Relaxed structures: TiMo5

Films of TiMo5 with (100) faces were cut to different thicknesses. Each has the bulk's composition, and bare surfaces. Indices refer to the conventional cell of the ordered crystal (P2/m). On the cubic axes of the simpler crystal in which Ti and Mo aren't told apart, (100) is of the type {111}. The in-plane lattice was held at the bulk's, and all atoms relaxed.

TiMo5 (P2/m), relaxed in PBEsol (VASP):
{"group": "P2/m", "cell": {"a": 2.735, "b": 4.41, "c": 7.616, "beta": 90.39}, "sites": [["Mo", "1e", 0.5, 0.5, 0], ["Mo", "2m", 0.1613, 0, 0.1658], ["Mo", "2n", 0.1588, 0.5, 0.6669], ["Ti", "1g", 0.5, 0, 0.5]]}

The (100) surface of TiMo5 (P2/m), 5.5 Å film, relaxed in PBEsol (VASP):
12
Lattice="4.4096 0 0 0 7.616 0 0 0 17.601" pbc="T T F"
Mo 2.205 2.463 6.801
Mo 0 6.444 6.802
Mo 2.205 0.011 7.544
Ti 0 3.83 7.452
Mo 0 1.324 8.336
Mo 2.205 5.048 8.31
Mo 2.205 2.605 9.291
Mo 0 6.329 9.265
Mo 2.205 0.026 10.057
Ti 0 3.823 10.149
Mo 0 1.209 10.799
Mo 2.205 5.19 10.8

The (100) surface of TiMo5 (P2/m), 8.2 Å film, relaxed in PBEsol (VASP):
18
Lattice="4.4096 0 0 0 7.616 0 0 0 20.3359" pbc="T T F"
Mo 2.205 2.508 6.782
Mo 0 6.43 6.767
Ti 0 3.831 7.446
Mo 2.205 0.022 7.513
Mo 0 1.322 8.325
Mo 2.205 5.073 8.295
Mo 2.205 2.562 9.249
Mo 0 6.381 9.21
Mo 2.205 0.028 10.168
Ti 0 3.836 10.168
Mo 0 1.29 11.126
Mo 2.205 5.11 11.087
Mo 2.205 2.599 12.04
Mo 0 6.349 12.011
Mo 2.205 0.033 12.823
Ti 0 3.84 12.89
Mo 0 1.242 13.569
Mo 2.205 5.164 13.554

The (100) surface of TiMo5 (P2/m), 10.9 Å film, relaxed in PBEsol (VASP):
24
Lattice="4.4096 0 0 0 7.616 0 0 0 23.0708" pbc="T T F"
Mo 2.205 2.482 6.779
Mo 0 6.451 6.77
Ti 0 3.848 7.443
Mo 2.205 0.013 7.522
Mo 0 1.326 8.322
Mo 2.205 5.07 8.327
Mo 2.205 2.566 9.25
Mo 0 6.384 9.223
Mo 2.205 0.035 10.141
Ti 0 3.842 10.157
Mo 0 1.291 11.115
Mo 2.205 5.121 11.091
Mo 2.205 2.569 11.98
Mo 0 6.399 11.956
Mo 2.205 0.039 12.93
Ti 0 3.848 12.914
Mo 0 1.306 13.848
Mo 2.205 5.124 13.821
Mo 2.205 2.619 14.744
Mo 0 6.364 14.748
Mo 2.205 0.061 15.549
Ti 0 3.842 15.628
Mo 0 1.239 16.301
Mo 2.205 5.207 16.292
